Relaxed structures: Te

Biaxial strain was applied to pure Te in the (110) plane. Positive strain is tensile. The atoms and the rest of the lattice relaxed, so that the only stress is the imposed one.

Te (Pm-3m), -1.5% biaxial strain in the (110) plane, relaxed in PBEsol (VASP):
{"group": "Cmmm", "cell": {"a": 4.39, "b": 4.529, "c": 3.104}, "sites": [["Te", "2b", 0, 0.5, 0]]}

Te (Pm-3m), -0.75% biaxial strain in the (110) plane, relaxed in PBEsol (VASP):
{"group": "Cmmm", "cell": {"a": 4.423, "b": 4.491, "c": 3.128}, "sites": [["Te", "2b", 0, 0.5, 0]]}

Te (Pm-3m), +0.75% biaxial strain in the (110) plane, relaxed in PBEsol (VASP):
{"group": "Cmmm", "cell": {"a": 4.417, "b": 4.49, "c": 3.175}, "sites": [["Te", "2d", 0, 0, 0.5]]}

Te (Pm-3m), +1.5% biaxial strain in the (110) plane, relaxed in PBEsol (VASP):
{"group": "Cmmm", "cell": {"a": 4.358, "b": 4.523, "c": 3.199}, "sites": [["Te", "2d", 0, 0, 0.5]]}

Te (Pm-3m), +1.5% biaxial strain in the (110) plane, other dimensions held, relaxed in PBEsol (VASP):
{"group": "Cmmm", "cell": {"a": 4.457, "b": 4.523, "c": 3.199}, "sites": [["Te", "2d", 0, 0, 0.5]]}
